Relaxed structures: CuI

In CuI, a fraction x of the I atoms was replaced by Cl. Every composition used one cell of 8 atoms with 4 of these sites, and the atoms and the lattice relaxed.

CuI (F-43m), relaxed in WC (GPAW):
{"group": "F-43m", "cell": {"a": 5.977}, "sites": [["Cu", "4c", 0.25, 0.25, 0.25], ["I", "4a", 0, 0, 0]]}

CuI (F-43m), relaxed in r2SCAN+D4 (VASP):
{"group": "F-43m", "cell": {"a": 5.991}, "sites": [["Cu", "4c", 0.25, 0.25, 0.25], ["I", "4a", 0, 0, 0]]}

Cu4I3Cl (P-43m), relaxed in r2SCAN (VASP):
{"group": "P-43m", "cell": {"a": 5.864}, "sites": [["Cl", "1a", 0, 0, 0], ["Cu", "4e", 0.2352, 0.2352, 0.2352], ["I", "3c", 0, 0.5, 0.5]]}

Cu4I3Cl (P-43m), relaxed in PBEsol (Quantum ESPRESSO):
{"group": "P-43m", "cell": {"a": 5.778}, "sites": [["Cl", "1a", 0, 0, 0], ["Cu", "4e", 0.2343, 0.2343, 0.2343], ["I", "3c", 0, 0.5, 0.5]]}

Cu4I3Cl (P-43m), relaxed in LDA (SIESTA):
{"group": "P-43m", "cell": {"a": 5.775}, "sites": [["Cl", "1a", 0, 0, 0], ["Cu", "4e", 0.231, 0.231, 0.231], ["I", "3c", 0, 0.5, 0.5]]}

Cu2ICl (P-4m2), relaxed in r2SCAN (VASP):
{"group": "P-4m2", "cell": {"a": 4.094, "c": 5.522}, "sites": [["Cl", "1a", 0, 0, 0], ["Cu", "2g", 0, 0.5, 0.7828], ["I", "1c", 0.5, 0.5, 0.5]]}

Cu2ICl (P-4m2), relaxed in PBEsol (Quantum ESPRESSO):
{"group": "P-4m2", "cell": {"a": 4.016, "c": 5.477}, "sites": [["Cl", "1a", 0, 0, 0], ["Cu", "2g", 0, 0.5, 0.785], ["I", "1c", 0.5, 0.5, 0.5]]}

Cu2ICl (P-4m2), relaxed in WC (GPAW):
{"group": "P-4m2", "cell": {"a": 4.045, "c": 5.518}, "sites": [["Cl", "1a", 0, 0, 0], ["Cu", "2g", 0, 0.5, 0.7867], ["I", "1c", 0.5, 0.5, 0.5]]}

Cu2ICl (P-4m2), relaxed in r2SCAN+D4 (VASP):
{"group": "P-4m2", "cell": {"a": 4.075, "c": 5.494}, "sites": [["Cl", "1a", 0, 0, 0], ["Cu", "2g", 0, 0.5, 0.7837], ["I", "1c", 0.5, 0.5, 0.5]]}

Cu2ICl (P-4m2), relaxed in LDA (SIESTA):
{"group": "P-4m2", "cell": {"a": 4.027, "c": 5.41}, "sites": [["Cl", "1a", 0, 0, 0], ["Cu", "2g", 0, 0.5, 0.7928], ["I", "1c", 0.5, 0.5, 0.5]]}

Cu4ICl3 (P-43m), relaxed in r2SCAN (VASP):
{"group": "P-43m", "cell": {"a": 5.53}, "sites": [["Cl", "3d", 0, 0, 0.5], ["Cu", "4e", 0.232, 0.232, 0.768], ["I", "1b", 0.5, 0.5, 0.5]]}

Cu4ICl3 (P-43m), relaxed in PBEsol (Quantum ESPRESSO):
{"group": "P-43m", "cell": {"a": 5.45}, "sites": [["Cl", "3d", 0, 0, 0.5], ["Cu", "4e", 0.2304, 0.2304, 0.7696], ["I", "1b", 0.5, 0.5, 0.5]]}

Cu4ICl3 (P-43m), relaxed in LDA (SIESTA):
{"group": "P-43m", "cell": {"a": 5.425}, "sites": [["Cl", "3d", 0, 0, 0.5], ["Cu", "4e", 0.2272, 0.2272, 0.7728], ["I", "1b", 0.5, 0.5, 0.5]]}

CuCl (F-43m), relaxed in r2SCAN+D4 (VASP):
{"group": "F-43m", "cell": {"a": 5.334}, "sites": [["Cl", "4a", 0, 0, 0], ["Cu", "4c", 0.25, 0.25, 0.25]]}

CuCl (F-43m), relaxed in LDA (SIESTA):
{"group": "F-43m", "cell": {"a": 5.255}, "sites": [["Cl", "4a", 0, 0, 0], ["Cu", "4c", 0.25, 0.25, 0.25]]}
